Relaxed structures from a DFT study of Y on Al's site in Al2O3 (R-3c)

They can include metastable forms and reference structures, such as a clean host or a free molecule. Learned potentials proposed many of the starting structures, and made any amorphous part.

A periodic cell (Al31O48Y), relaxed in r2SCAN:
80
Lattice="-4.7595 -8.2436 0 -9.5189 0 0 -4.7595 -2.7479 -8.6638" pbc="T T T"
Al -9.52 -8.161 -8.453
Al -11.828 -4.16 -8.454
Al -7.21 -4.16 -8.453
Al -14.279 -8.243 -8.422
O -13.433 -9.586 -7.563
O -8.435 -9.323 -7.61
O -11.159 -8.379 -7.572
O -15.867 -8.304 -7.563
O -13.54 -6.834 -7.565
O -8.769 -6.711 -7.595
O -10.951 -5.536 -7.595
O -6.2 -5.472 -7.573
O -13.376 -4.523 -7.612
O -8.839 -4.234 -7.595
O -11.199 -2.629 -7.573
O -6.747 -2.638 -7.61
Y -4.759 -2.75 -7.065
Al -11.891 -6.884 -6.736
Al -7.131 -6.853 -6.736
Al -9.538 -2.747 -6.736
Al -9.521 -5.494 -6.258
Al -16.613 -9.563 -6.228
Al -11.971 -9.603 -6.227
Al -14.257 -5.562 -6.228
O -14.995 -9.723 -5.388
O -10.331 -9.691 -5.352
O -12.641 -8.122 -5.387
O -7.862 -8.108 -5.393
O -15.203 -6.884 -5.388
O -10.438 -6.871 -5.416
O -12.612 -5.626 -5.391
O -7.869 -5.602 -5.416
O -5.481 -4.099 -5.352
O -10.255 -4.012 -5.415
O -8.087 -2.753 -5.391
O -12.749 -2.695 -5.353
Al -9.53 -8.241 -4.572
Al -11.895 -4.113 -4.572
Al -7.137 -4.13 -4.572
Al -14.28 -8.243 -4.548
Al -11.899 -6.862 -4.082
Al -7.146 -6.871 -4.083
Al -9.515 -2.75 -4.082
Al -4.76 -2.746 -4.142
O -8.802 -6.975 -3.254
O -11.161 -5.372 -3.255
O -8.595 -4.133 -3.254
O -3.826 -4.105 -3.26
O -6.403 -2.875 -3.26
O -4.052 -1.256 -3.259
O -11.002 -8.228 -3.215
O -6.216 -8.242 -3.225
O -13.552 -6.981 -3.226
O -6.412 -5.411 -3.215
O -11.146 -2.843 -3.214
O -8.793 -1.258 -3.226
Al -9.52 -5.495 -2.414
Al -4.737 -5.479 -2.424
Al -7.139 -1.4 -2.423
Al -2.405 -1.361 -2.424
Al -14.279 -8.242 -1.917
Al -9.54 -8.237 -1.946
Al -11.888 -4.105 -1.946
Al -7.133 -4.139 -1.947
O -7.899 -8.36 -1.132
O -10.25 -6.751 -1.089
O -12.812 -5.466 -1.132
O -8.067 -5.497 -1.09
O -10.244 -4.237 -1.091
O -5.484 -4.233 -1.092
O -7.85 -2.66 -1.132
O -3.113 -2.631 -1.091
O -5.684 -1.377 -1.093
O -12.659 -8.347 -1.006
O -5.482 -6.788 -1.007
O -10.42 -1.35 -1.007
Al -7.205 -6.875 -0.246
Al -11.875 -6.81 -0.246
Al -9.483 -2.799 -0.249
Al -4.761 -2.746 -0.246

A periodic cell (Al31O48Y, charge +2), relaxed in r2SCAN:
80
Lattice="-4.7595 -8.2436 0 -9.5189 0 0 -4.7595 -2.7479 -8.6638" pbc="T T T"
Al -9.513 -8.157 -8.457
Al -7.248 -4.15 -8.481
Al -14.266 -8.182 -8.423
Al -11.686 -4.073 -8.427
O -11.059 -2.528 -7.657
O -8.402 -9.349 -7.636
O -11.153 -8.381 -7.558
O -15.855 -8.217 -7.603
O -8.741 -6.712 -7.614
O -13.531 -6.616 -7.56
O -10.936 -5.541 -7.6
O -8.846 -4.25 -7.607
O -6.893 -2.634 -7.61
O -13.446 -9.496 -7.54
O -6.112 -5.371 -7.549
Y -4.921 -2.688 -7.257
O -12.895 -4.093 -6.929
Al -11.872 -6.877 -6.714
Al -7.119 -6.811 -6.731
Al -9.486 -2.737 -6.744
Al -16.529 -9.495 -6.388
Al -9.515 -5.512 -6.269
Al -11.998 -9.589 -6.216
Al -14.263 -5.556 -6.086
O -12.665 -3.082 -5.798
O -10.301 -9.751 -5.401
O -15.031 -9.741 -5.39
O -7.844 -8.164 -5.421
O -12.66 -8.143 -5.374
O -15.214 -6.899 -5.368
O -10.43 -6.899 -5.423
O -7.867 -5.627 -5.423
O -10.236 -4.046 -5.416
O -8.103 -2.748 -5.379
O -12.617 -5.72 -5.298
O -5.522 -4.07 -5.339
Al -9.513 -8.274 -4.62
Al -7.197 -4.155 -4.556
Al -14.299 -8.271 -4.531
Al -11.829 -4.25 -4.534
Al -11.909 -6.927 -4.053
Al -7.151 -6.9 -4.074
Al -9.532 -2.762 -4.093
Al -4.922 -2.795 -4.092
O -4.053 -1.339 -3.371
O -8.806 -7.013 -3.272
O -3.843 -4.098 -3.313
O -11.196 -2.859 -3.279
O -11.004 -8.274 -3.218
O -6.228 -8.269 -3.211
O -13.57 -7.01 -3.19
O -11.169 -5.411 -3.237
O -6.435 -5.42 -3.206
O -8.622 -4.134 -3.229
O -6.489 -2.881 -3.209
O -8.825 -1.281 -3.197
Al -2.464 -1.375 -2.489
Al -9.52 -5.524 -2.427
Al -4.758 -5.48 -2.437
Al -7.179 -1.387 -2.385
Al -9.556 -8.232 -1.967
Al -11.911 -4.116 -1.964
Al -14.293 -8.236 -1.91
Al -7.157 -4.121 -1.908
O -7.913 -8.377 -1.172
O -12.835 -5.46 -1.156
O -10.237 -6.735 -1.125
O -8.086 -5.461 -1.065
O -10.275 -4.24 -1.114
O -5.487 -4.235 -1.103
O -3.088 -2.629 -1.115
O -5.663 -1.392 -1.119
O -12.656 -8.355 -0.964
O -7.884 -2.596 -1
O -5.497 -6.819 -0.949
O -10.359 -1.306 -0.893
Al -7.247 -6.862 -0.255
Al -11.858 -6.784 -0.313
Al -9.567 -2.842 -0.32
Al -4.748 -2.765 -0.257

A periodic cell (Al31O48Y, charge -2), relaxed in r2SCAN:
80
Lattice="-4.7595 -8.2436 0 -9.5189 0 0 -4.7595 -2.7479 -8.6638" pbc="T T T"
Al -9.517 -8.169 -8.482
Al -11.838 -4.159 -8.487
Al -7.208 -4.158 -8.488
Al -14.279 -8.243 -8.44
O -13.443 -9.58 -7.578
O -8.415 -9.287 -7.584
O -11.157 -8.378 -7.581
O -15.852 -8.297 -7.578
O -13.541 -6.856 -7.575
O -8.767 -6.709 -7.612
O -10.947 -5.538 -7.613
O -6.202 -5.471 -7.582
O -13.349 -4.565 -7.574
O -8.841 -4.234 -7.612
O -11.199 -2.633 -7.583
O -6.782 -2.64 -7.597
Y -4.758 -2.754 -7.023
Al -11.893 -6.884 -6.743
Al -7.128 -6.857 -6.743
Al -9.535 -2.744 -6.743
Al -9.519 -5.495 -6.291
Al -16.612 -9.554 -6.227
Al -11.975 -9.607 -6.229
Al -14.245 -5.571 -6.223
O -14.99 -9.726 -5.405
O -12.641 -8.122 -5.404
O -7.881 -8.092 -5.417
O -15.205 -6.888 -5.405
O -10.428 -6.864 -5.442
O -12.585 -5.62 -5.412
O -7.878 -5.6 -5.441
O -10.249 -4.024 -5.441
O -8.087 -2.778 -5.418
O -10.351 -9.673 -5.338
O -5.486 -4.134 -5.335
O -12.716 -2.687 -5.336
Al -9.533 -8.234 -4.583
Al -11.883 -4.115 -4.579
Al -7.139 -4.14 -4.58
Al -14.279 -8.243 -4.404
Al -4.758 -2.748 -4.162
Al -11.905 -6.863 -4.102
Al -7.143 -6.878 -4.102
Al -9.51 -2.746 -4.102
O -10.955 -8.218 -3.268
O -6.278 -8.246 -3.309
O -8.798 -6.964 -3.265
O -13.523 -6.928 -3.305
O -11.152 -5.384 -3.264
O -6.443 -5.381 -3.26
O -8.605 -4.136 -3.266
O -3.834 -4.116 -3.272
O -11.156 -2.889 -3.262
O -6.406 -2.865 -3.273
O -8.76 -1.311 -3.303
O -4.038 -1.262 -3.275
Al -4.759 -5.528 -2.475
Al -7.162 -1.36 -2.482
Al -2.356 -1.356 -2.481
Al -9.518 -5.495 -2.417
Al -9.531 -8.253 -1.961
Al -11.903 -4.108 -1.959
Al -7.127 -4.124 -1.959
O -12.419 -8.334 -1.181
O -5.596 -6.608 -1.16
O -10.534 -1.546 -1.167
O -7.891 -8.359 -1.143
Al -14.264 -8.253 -1.148
O -10.228 -6.752 -1.097
O -12.815 -5.478 -1.14
O -8.074 -5.481 -1.097
O -10.252 -4.251 -1.096
O -5.488 -4.198 -1.107
O -3.148 -2.658 -1.107
O -7.859 -2.649 -1.141
O -5.647 -1.398 -1.109
Al -4.761 -2.749 -0.265
Al -7.206 -6.869 -0.248
Al -11.866 -6.814 -0.244
Al -9.49 -2.8 -0.241

A periodic cell (Al31O48Y, charge -1, atomic moments summing to 0.7 μB), relaxed in r2SCAN:
80
Lattice="-4.7595 -8.2436 0 -9.5189 0 0 -4.7595 -2.7479 -8.6638" pbc="T T T"
Al -9.519 -8.166 -8.474
Al -11.83 -4.16 -8.475
Al -7.207 -4.162 -8.475
Al -14.279 -8.244 -8.432
O -13.439 -9.58 -7.567
O -8.421 -9.308 -7.617
O -11.159 -8.376 -7.577
O -15.856 -8.3 -7.567
O -13.54 -6.848 -7.567
O -8.769 -6.714 -7.602
O -10.95 -5.535 -7.602
O -6.202 -5.476 -7.578
O -13.367 -4.541 -7.616
O -8.836 -4.236 -7.601
O -11.194 -2.631 -7.578
O -6.766 -2.638 -7.619
Y -4.762 -2.749 -7.094
Al -11.892 -6.883 -6.74
Al -7.13 -6.858 -6.74
Al -9.533 -2.746 -6.74
Al -9.519 -5.495 -6.275
Al -16.614 -9.564 -6.237
Al -11.967 -9.606 -6.237
Al -14.254 -5.562 -6.236
O -14.994 -9.72 -5.386
O -10.338 -9.677 -5.358
O -12.644 -8.127 -5.387
O -7.861 -8.105 -5.397
O -15.198 -6.888 -5.386
O -10.435 -6.867 -5.429
O -12.607 -5.629 -5.396
O -7.872 -5.605 -5.428
O -5.489 -4.117 -5.359
O -10.249 -4.017 -5.429
O -8.088 -2.755 -5.397
O -12.729 -2.697 -5.36
Al -9.531 -8.24 -4.582
Al -11.89 -4.113 -4.581
Al -7.136 -4.135 -4.581
Al -14.278 -8.244 -4.492
Al -4.759 -2.748 -4.18
Al -11.904 -6.867 -4.086
Al -7.139 -6.876 -4.085
Al -9.514 -2.745 -4.085
O -8.797 -6.971 -3.262
O -11.158 -5.381 -3.262
O -8.601 -4.133 -3.263
O -3.833 -4.113 -3.276
O -6.404 -2.868 -3.275
O -4.04 -1.262 -3.276
O -10.973 -8.224 -3.244
O -6.219 -8.237 -3.222
O -13.542 -6.982 -3.222
O -6.428 -5.391 -3.243
O -11.154 -2.87 -3.243
O -8.795 -1.266 -3.222
Al -9.518 -5.496 -2.415
Al -4.754 -5.487 -2.442
Al -7.133 -1.383 -2.443
Al -2.389 -1.374 -2.442
Al -9.533 -8.246 -1.957
Al -11.894 -4.11 -1.957
Al -7.13 -4.133 -1.956
Al -14.276 -8.244 -1.728
O -12.512 -8.354 -1.106
O -7.898 -8.362 -1.143
O -10.237 -6.753 -1.097
O -5.546 -6.665 -1.103
O -12.811 -5.468 -1.142
O -8.071 -5.49 -1.096
O -10.248 -4.246 -1.097
O -5.485 -4.207 -1.103
O -7.849 -2.66 -1.144
O -3.135 -2.65 -1.103
O -10.495 -1.472 -1.103
O -5.657 -1.393 -1.104
Al -7.201 -6.874 -0.256
Al -11.871 -6.815 -0.255
Al -9.484 -2.799 -0.255
Al -4.759 -2.749 -0.253

A periodic cell (Al31O48Y, charge +1, atomic moments summing to 0.9 μB), relaxed in r2SCAN:
80
Lattice="-4.7595 -8.2436 0 -9.5189 0 0 -4.7595 -2.7479 -8.6638" pbc="T T T"
Al -14.279 -8.252 -8.459
Al -9.531 -8.143 -8.467
Al -11.818 -4.167 -8.467
Al -7.21 -4.154 -8.458
O -13.436 -9.582 -7.571
O -8.419 -9.298 -7.617
O -11.16 -8.373 -7.577
O -8.772 -6.707 -7.599
O -10.952 -5.535 -7.599
O -6.199 -5.474 -7.576
O -13.376 -4.553 -7.613
O -8.837 -4.229 -7.599
O -11.21 -2.624 -7.574
O -6.728 -2.628 -7.613
O -15.871 -8.299 -7.546
O -13.547 -6.839 -7.546
Y -4.735 -2.753 -7.075
Al -11.874 -6.883 -6.728
Al -7.148 -6.835 -6.728
Al -9.538 -2.749 -6.736
Al -9.522 -5.489 -6.26
Al -16.598 -9.566 -6.206
Al -11.969 -9.605 -6.239
Al -14.266 -5.572 -6.224
O -14.987 -9.724 -5.387
O -10.324 -9.698 -5.366
O -12.641 -8.123 -5.394
O -7.863 -8.108 -5.398
O -15.208 -6.887 -5.39
O -10.437 -6.872 -5.418
O -12.617 -5.627 -5.398
O -7.87 -5.598 -5.417
O -5.482 -4.095 -5.359
O -10.258 -4.009 -5.422
O -12.753 -2.697 -5.358
O -8.086 -2.75 -5.4
Al -9.524 -8.236 -4.572
Al -11.892 -4.117 -4.571
Al -7.151 -4.123 -4.574
Al -14.278 -8.245 -4.545
Al -11.899 -6.862 -4.081
Al -7.146 -6.872 -4.08
Al -9.517 -2.749 -4.082
Al -4.757 -2.743 -4.129
O -8.801 -6.976 -3.257
O -11.163 -5.374 -3.259
O -8.596 -4.13 -3.258
O -3.826 -4.107 -3.267
O -6.404 -2.877 -3.266
O -4.05 -1.255 -3.264
O -11.002 -8.234 -3.225
O -6.215 -8.242 -3.228
O -13.55 -6.984 -3.228
O -6.406 -5.408 -3.224
O -11.146 -2.843 -3.217
O -8.792 -1.257 -3.228
Al -9.52 -5.494 -2.432
Al -4.733 -5.477 -2.432
Al -7.139 -1.407 -2.435
Al -2.406 -1.361 -2.429
Al -9.535 -8.241 -1.951
Al -11.888 -4.103 -1.951
Al -7.133 -4.139 -1.951
Al -14.284 -8.242 -1.926
O -7.898 -8.359 -1.132
O -10.255 -6.754 -1.098
O -12.809 -5.467 -1.134
O -8.068 -5.498 -1.095
O -10.247 -4.243 -1.089
O -5.483 -4.227 -1.102
O -7.857 -2.663 -1.131
O -3.11 -2.629 -1.097
O -5.687 -1.377 -1.101
O -12.673 -8.357 -0.998
O -5.475 -6.785 -1.006
O -10.422 -1.342 -1.008
Al -7.196 -6.874 -0.258
Al -11.879 -6.831 -0.281
Al -9.508 -2.788 -0.279
Al -4.756 -2.742 -0.256

A periodic cell (Al75O114Y), relaxed in r2SCAN:
190
Lattice="7.1392 9.6176 4.3319 11.8987 -1.3739 -4.3319 -4.7595 10.9915 -4.3319" pbc="T T T"
O 8.034 7.845 -7.609
O 5.156 9.728 -7.609
O 8.225 11.279 -7.609
Y 7.137 9.618 -7.067
Al 7.156 6.8 -6.226
Al 4.69 11.01 -6.226
Al 9.568 11.041 -6.226
O 8.797 4.218 -5.404
O 6.21 5.469 -5.403
O 10.98 5.495 -5.42
O 8.806 6.735 -5.396
O 4.027 6.754 -5.415
O 6.416 8.27 -5.352
O 1.647 8.35 -5.42
O 11.173 8.354 -5.415
O 3.808 9.613 -5.396
O 8.665 9.665 -5.352
O 1.633 10.88 -5.404
O 6.333 10.916 -5.352
O 11.194 10.888 -5.403
O 4.01 12.494 -5.403
O 8.8 12.503 -5.396
O 6.214 13.743 -5.415
O 10.984 13.753 -5.404
O 8.786 15.006 -5.42
Al 7.144 4.114 -4.563
Al 11.904 4.149 -4.576
Al 0.02 8.224 -4.577
Al 4.76 8.233 -4.563
Al 9.526 8.25 -4.563
Al 2.369 12.364 -4.563
Al 7.128 12.369 -4.563
Al 11.901 12.374 -4.563
Al 9.491 16.479 -4.576
Al 11.895 1.461 -4.119
Al 4.759 5.489 -4.088
Al 9.517 5.495 -4.087
Al -2.304 9.576 -4.12
Al 2.378 9.618 -4.087
Al 7.138 9.617 -4.124
Al 11.902 9.621 -4.088
Al 4.752 13.741 -4.088
Al 9.518 13.739 -4.087
Al 11.823 17.815 -4.119
O 12.635 2.913 -3.259
O 10.439 4.123 -3.25
O 3.109 5.387 -3.254
O 12.625 5.402 -3.256
O 0.744 6.973 -3.256
O -1.417 8.209 -3.259
O 12.816 8.244 -3.254
O 0.729 9.506 -3.25
O 5.489 15.221 -3.254
O 10.246 15.223 -3.25
O 8.045 16.477 -3.256
O 10.196 17.73 -3.259
O 7.973 0.057 -3.228
O 10.249 1.25 -3.239
O 7.864 2.866 -3.247
O 5.681 4.118 -3.245
O 7.865 5.387 -3.244
O 5.477 6.966 -3.229
O 10.248 6.981 -3.248
O 3.3 8.242 -3.248
O 8.065 8.249 -3.242
O 5.489 9.498 -3.241
O 10.265 9.505 -3.228
O -1.664 11.107 -3.239
O 3.111 11.103 -3.244
O 7.859 11.104 -3.241
O 12.629 11.105 -3.245
O 0.928 12.364 -3.247
O 5.672 12.382 -3.228
O 10.438 12.362 -3.244
O 3.104 13.629 -3.245
O 7.866 13.629 -3.248
O 12.622 13.622 -3.247
O -1.559 13.675 -3.228
O 15 15.121 -3.228
O 12.829 16.496 -3.24
Al 4.753 2.755 -2.404
Al 9.517 2.751 -2.402
Al 14.288 2.762 -2.411
Al -2.374 6.853 -2.411
Al 2.385 6.872 -2.409
Al 7.138 6.876 -2.407
Al 11.892 6.874 -2.409
Al 0.002 10.99 -2.402
Al 4.764 10.988 -2.408
Al 9.512 10.988 -2.407
Al 14.273 10.983 -2.404
Al 2.387 15.114 -2.404
Al 7.137 15.106 -2.409
Al 11.895 15.111 -2.403
Al 9.501 19.237 -2.411
Al 4.753 0.006 -1.928
Al 2.39 4.143 -1.943
Al 7.136 4.127 -1.921
Al 11.895 4.127 -1.929
Al 0.005 8.242 -1.929
Al 4.763 8.244 -1.925
Al 9.515 8.247 -1.925
Al 14.253 8.242 -1.943
Al 2.384 12.363 -1.922
Al 7.136 12.361 -1.925
Al 11.893 12.361 -1.922
Al 16.654 12.357 -1.928
Al 0.006 16.488 -1.928
Al 4.771 16.466 -1.943
Al 9.514 16.482 -1.929
O 4.035 1.493 -1.083
O 1.466 2.781 -1.13
O 6.218 2.75 -1.079
O -0.728 4.018 -1.086
O 4.036 4.022 -1.09
O 8.787 4.016 -1.085
O 1.653 5.618 -1.089
O 6.411 5.613 -1.077
O 11.165 5.607 -1.091
O 15.92 5.605 -1.086
O 3.839 6.874 -1.08
O 8.595 6.874 -1.08
O 13.344 6.867 -1.089
O 1.652 8.135 -1.091
O 6.411 8.133 -1.074
O 11.163 8.132 -1.08
O 15.894 8.123 -1.13
O 4.034 9.726 -1.08
O 8.787 9.729 -1.074
O 13.535 9.729 -1.091
O 1.462 10.99 -1.085
O 6.216 10.989 -1.074
O 10.969 10.99 -1.077
O 15.725 10.992 -1.084
O 4.033 12.249 -1.077
O 8.784 12.251 -1.08
O 13.545 12.254 -1.078
O 1.651 13.847 -1.079
O 6.412 13.846 -1.08
O 11.165 13.846 -1.085
O 3.843 15.101 -1.091
O 8.598 15.109 -1.091
O 1.654 16.366 -1.084
O 6.416 16.367 -1.089
O 4.054 17.947 -1.13
O 6.222 19.228 -1.086
Al 2.41 1.436 -0.243
Al 4.76 5.503 -0.243
Al 9.517 5.497 -0.249
Al 2.38 9.617 -0.248
Al 7.138 9.617 -0.241
Al 11.89 9.615 -0.243
Al 16.587 9.613 -0.243
Al 4.764 13.733 -0.243
Al 9.517 13.738 -0.249
Al 2.417 17.802 -0.244
Al 4.792 2.768 0.243
Al 2.379 6.873 0.234
Al 7.142 6.869 0.243
Al 11.894 6.868 0.234
Al 4.755 10.988 0.242
Al 9.516 10.995 0.242
Al 14.243 11.011 0.243
Al 2.378 15.073 0.243
Al 7.14 15.111 0.234
O 5.506 4.252 1.081
O 3.31 5.508 1.082
O 8.064 5.49 1.076
O 5.494 6.774 1.097
O 10.253 6.752 1.067
O 3.099 8.352 1.067
O 7.864 8.358 1.095
O 12.611 8.356 1.082
O 5.684 9.618 1.096
O 10.422 9.616 1.097
O 3.101 10.879 1.077
O 7.865 10.876 1.096
O 12.6 10.887 1.081
O 5.497 12.462 1.096
O 10.249 12.483 1.076
O 3.308 13.713 1.081
O 8.062 13.748 1.067
O 5.493 14.987 1.082
Al 9.517 8.221 1.913
Al 4.739 8.255 1.913
Al 7.158 12.376 1.912
Al 7.138 9.617 2.407
O 6.236 8.262 3.319
O 8.763 9.514 3.32
O 6.415 11.076 3.319

A periodic cell (Al31O48Y), relaxed in HSE06:
80
Lattice="-4.7595 -8.2436 0 -9.5189 0 0 -4.7595 -2.7479 -8.6638" pbc="T T T"
Al -9.522 -8.163 -8.454
Al -11.829 -4.158 -8.455
Al -7.209 -4.161 -8.454
Al -14.28 -8.243 -8.42
O -13.43 -9.586 -7.562
O -8.443 -9.335 -7.611
O -11.161 -8.378 -7.57
O -15.868 -8.305 -7.562
O -13.542 -6.835 -7.561
O -8.771 -6.713 -7.595
O -10.951 -5.533 -7.595
O -6.2 -5.473 -7.57
O -13.382 -4.508 -7.611
O -8.837 -4.234 -7.594
O -11.199 -2.628 -7.57
O -6.734 -2.639 -7.611
Y -4.76 -2.748 -7.051
Al -11.89 -6.883 -6.737
Al -7.133 -6.853 -6.737
Al -9.537 -2.747 -6.737
Al -9.52 -5.494 -6.259
Al -16.613 -9.563 -6.227
Al -11.97 -9.602 -6.227
Al -14.257 -5.562 -6.227
O -14.994 -9.724 -5.388
O -10.326 -9.696 -5.356
O -12.64 -8.122 -5.388
O -7.863 -8.109 -5.393
O -15.205 -6.883 -5.388
O -10.439 -6.872 -5.416
O -12.612 -5.625 -5.393
O -7.867 -5.603 -5.416
O -5.48 -4.093 -5.357
O -10.254 -4.011 -5.417
O -8.086 -2.753 -5.393
O -12.755 -2.696 -5.356
Al -14.28 -8.243 -4.55
Al -9.532 -8.243 -4.573
Al -11.895 -4.111 -4.573
Al -7.135 -4.131 -4.573
Al -11.898 -6.86 -4.082
Al -7.148 -6.871 -4.082
Al -9.514 -2.751 -4.082
Al -4.761 -2.746 -4.139
O -8.805 -6.975 -3.255
O -11.161 -5.37 -3.256
O -8.594 -4.134 -3.256
O -3.825 -4.105 -3.259
O -6.404 -2.877 -3.259
O -4.052 -1.256 -3.26
O -11.001 -8.228 -3.215
O -6.215 -8.242 -3.228
O -13.552 -6.982 -3.228
O -6.412 -5.409 -3.215
O -11.146 -2.843 -3.215
O -8.793 -1.256 -3.229
Al -9.52 -5.494 -2.411
Al -4.736 -5.48 -2.424
Al -7.14 -1.4 -2.424
Al -2.405 -1.359 -2.424
Al -14.279 -8.242 -1.918
Al -9.54 -8.237 -1.946
Al -11.885 -4.105 -1.946
Al -7.135 -4.141 -1.946
O -7.9 -8.362 -1.131
O -10.252 -6.752 -1.089
O -12.812 -5.464 -1.131
O -8.067 -5.5 -1.089
O -10.242 -4.234 -1.089
O -5.483 -4.233 -1.093
O -7.848 -2.659 -1.133
O -3.113 -2.63 -1.093
O -5.686 -1.379 -1.093
O -12.66 -8.349 -1.008
O -5.48 -6.789 -1.008
O -10.42 -1.348 -1.007
Al -7.201 -6.878 -0.246
Al -11.878 -6.812 -0.245
Al -9.481 -2.795 -0.245
Al -4.761 -2.747 -0.245

A periodic cell (Al31O48Y, charge -1, net moment 1 μB), relaxed in HSE06:
80
Lattice="-4.7595 -8.2436 0 -9.5189 0 0 -4.7595 -2.7479 -8.6638" pbc="T T T"
Al -9.521 -8.167 -8.475
Al -11.831 -4.157 -8.476
Al -7.204 -4.162 -8.476
Al -14.278 -8.244 -8.428
O -13.435 -9.582 -7.566
O -8.426 -9.315 -7.614
O -11.16 -8.378 -7.575
O -15.858 -8.303 -7.567
O -13.541 -6.845 -7.566
O -8.772 -6.715 -7.603
O -10.95 -5.532 -7.603
O -6.2 -5.477 -7.575
O -13.371 -4.533 -7.614
O -8.834 -4.237 -7.602
O -11.193 -2.629 -7.577
O -6.758 -2.638 -7.616
Y -4.757 -2.751 -7.077
Al -11.892 -6.882 -6.741
Al -7.131 -6.858 -6.741
Al -9.533 -2.747 -6.741
Al -9.519 -5.496 -6.275
Al -16.612 -9.566 -6.234
Al -11.968 -9.603 -6.232
Al -14.255 -5.563 -6.233
O -14.991 -9.722 -5.386
O -10.332 -9.682 -5.363
O -12.643 -8.123 -5.386
O -7.862 -8.106 -5.399
O -15.202 -6.888 -5.386
O -10.437 -6.867 -5.43
O -12.607 -5.629 -5.398
O -7.871 -5.607 -5.43
O -5.488 -4.111 -5.363
O -10.248 -4.016 -5.43
O -8.088 -2.756 -5.399
O -12.735 -2.699 -5.363
Al -9.532 -8.24 -4.583
Al -11.889 -4.112 -4.583
Al -7.135 -4.136 -4.582
Al -14.279 -8.244 -4.491
Al -4.759 -2.748 -4.177
Al -11.903 -6.865 -4.084
Al -7.141 -6.877 -4.085
Al -9.512 -2.746 -4.085
O -8.799 -6.972 -3.262
O -11.158 -5.378 -3.263
O -8.599 -4.134 -3.263
O -3.83 -4.112 -3.277
O -6.404 -2.87 -3.277
O -4.042 -1.26 -3.277
O -10.972 -8.226 -3.246
O -6.219 -8.237 -3.225
O -13.542 -6.982 -3.225
O -6.428 -5.389 -3.245
O -11.156 -2.87 -3.245
O -8.795 -1.266 -3.225
Al -9.519 -5.496 -2.414
Al -4.753 -5.488 -2.445
Al -7.135 -1.384 -2.446
Al -2.39 -1.372 -2.445
Al -9.533 -8.246 -1.956
Al -11.893 -4.109 -1.956
Al -7.13 -4.133 -1.957
Al -14.276 -8.244 -1.722
O -12.513 -8.356 -1.11
O -7.898 -8.364 -1.141
O -10.239 -6.752 -1.094
O -5.545 -6.664 -1.107
O -12.811 -5.467 -1.142
O -8.071 -5.491 -1.094
O -10.246 -4.245 -1.094
O -5.483 -4.207 -1.105
O -7.848 -2.66 -1.142
O -3.135 -2.648 -1.104
O -10.496 -1.47 -1.106
O -5.659 -1.393 -1.104
Al -7.198 -6.875 -0.256
Al -11.875 -6.817 -0.255
Al -9.484 -2.795 -0.254
Al -4.759 -2.749 -0.255

A periodic cell (Al31O48Y, charge -2), relaxed in HSE06:
80
Lattice="-4.7595 -8.2436 0 -9.5189 0 0 -4.7595 -2.7479 -8.6638" pbc="T T T"
Al -9.52 -8.172 -8.485
Al -11.839 -4.155 -8.489
Al -7.203 -4.158 -8.49
Al -14.279 -8.244 -8.438
O -13.44 -9.581 -7.577
O -8.421 -9.296 -7.579
O -11.159 -8.379 -7.579
O -15.855 -8.299 -7.577
O -13.541 -6.853 -7.574
O -8.77 -6.713 -7.613
O -10.949 -5.534 -7.614
O -6.199 -5.471 -7.58
O -13.354 -4.556 -7.569
O -8.837 -4.234 -7.612
O -11.2 -2.63 -7.581
O -6.77 -2.64 -7.59
Y -4.757 -2.754 -7.011
Al -11.892 -6.884 -6.745
Al -7.128 -6.856 -6.745
Al -9.536 -2.745 -6.745
Al -9.519 -5.495 -6.293
Al -16.608 -9.553 -6.223
Al -11.978 -9.604 -6.225
Al -14.247 -5.575 -6.219
O -14.986 -9.728 -5.408
O -12.641 -8.118 -5.406
O -7.884 -8.093 -5.42
O -15.209 -6.89 -5.407
O -10.429 -6.864 -5.443
O -12.584 -5.618 -5.415
O -7.877 -5.601 -5.442
O -10.249 -4.023 -5.443
O -8.086 -2.78 -5.421
O -10.346 -9.68 -5.342
O -5.483 -4.126 -5.339
O -12.725 -2.688 -5.341
Al -9.536 -8.235 -4.584
Al -11.882 -4.112 -4.58
Al -7.138 -4.142 -4.581
Al -14.278 -8.243 -4.399
Al -4.759 -2.748 -4.152
Al -11.904 -6.86 -4.102
Al -7.146 -6.88 -4.103
Al -9.507 -2.748 -4.103
O -10.955 -8.219 -3.27
O -6.281 -8.247 -3.316
O -8.801 -6.966 -3.266
O -13.521 -6.924 -3.313
O -11.152 -5.379 -3.265
O -6.442 -5.381 -3.263
O -8.602 -4.138 -3.267
O -3.831 -4.115 -3.272
O -11.157 -2.888 -3.265
O -6.406 -2.869 -3.272
O -8.757 -1.314 -3.311
O -4.04 -1.26 -3.274
Al -4.756 -5.53 -2.479
Al -7.166 -1.361 -2.484
Al -2.355 -1.353 -2.483
Al -9.519 -5.495 -2.416
Al -9.532 -8.253 -1.96
Al -11.903 -4.107 -1.958
Al -7.126 -4.125 -1.959
O -12.421 -8.334 -1.186
O -5.597 -6.607 -1.167
O -10.532 -1.547 -1.172
O -7.89 -8.36 -1.141
Al -14.265 -8.252 -1.114
O -10.23 -6.752 -1.095
O -12.816 -5.478 -1.138
O -8.074 -5.482 -1.096
O -10.251 -4.25 -1.095
O -5.486 -4.197 -1.108
O -3.148 -2.657 -1.108
O -7.858 -2.649 -1.138
O -5.648 -1.399 -1.11
Al -4.761 -2.749 -0.266
Al -7.203 -6.87 -0.245
Al -11.869 -6.816 -0.243
Al -9.489 -2.798 -0.239
